Relaxed structures: K4ZnAsP

In K4ZnAsP, one Zn atom in 4 was replaced by Li or Al. All runs used one cell of 28 atoms, in which the atoms and the lattice relaxed.

K4ZnAsP (R3m), relaxed in PBEsol (GPAW):
{"group": "R3m", "cell": {"a": 5.615, "c": 26.262}, "sites": [["As", "3a", 0, 0, 0.9145], ["K", "3a", 0, 0, 0.2071], ["K", "3a", 0, 0, 0.3851], ["K", "3a", 0, 0, 0.6162], ["K", "3a", 0, 0, 0.79], ["P", "3a", 0, 0, 0.0853], ["Zn", "3a", 0, 0, 0.0017]]}

Li substituting for Zn in K4ZnAsP (R3m), 1 in 4, spin-polarized, relaxed in PBEsol (GPAW):
{"group": "R3m", "cell": {"a": 11.192, "c": 26.637}, "sites": [["As", "3a", 0, 0, 0.089], ["As", "9b", 0.0014, 0.5007, 0.0844], ["K", "3a", 0, 0, 0.2125], ["K", "3a", 0, 0, 0.3831], ["K", "3a", 0, 0, 0.6146], ["K", "3a", 0, 0, 0.7912], ["K", "9b", 0.0021, 0.501, 0.7947], ["K", "9b", 0.0029, 0.5014, 0.6134], ["K", "9b", 0.1676, 0.3353, 0.7178], ["K", "9b", 0.1686, 0.3372, 0.542], ["Li", "3a", 0, 0, 0.9987], ["P", "3a", 0, 0, 0.9118], ["P", "9b", 0.1674, 0.3348, 0.2492], ["Zn", "9b", 0, 0.5, 0.9983]]}

Al substituting for Zn in K4ZnAsP (R3m), 1 in 4, spin-polarized, relaxed in PBEsol (GPAW):
{"group": "R3m", "cell": {"a": 11.321, "c": 26.332}, "sites": [["Al", "3a", 0, 0, 0.9979], ["As", "3a", 0, 0, 0.0857], ["As", "9b", 0.0003, 0.5001, 0.0856], ["K", "3a", 0, 0, 0.2115], ["K", "3a", 0, 0, 0.3842], ["K", "3a", 0, 0, 0.6149], ["K", "3a", 0, 0, 0.7912], ["K", "9b", 0.0037, 0.5018, 0.2104], ["K", "9b", 0.0054, 0.5027, 0.3861], ["K", "9b", 0.1684, 0.3368, 0.126], ["K", "9b", 0.1697, 0.3393, 0.9459], ["P", "3a", 0, 0, 0.9138], ["P", "9b", 0.1667, 0.3334, 0.248], ["Zn", "9b", 0, 0.5, 0.9983]]}
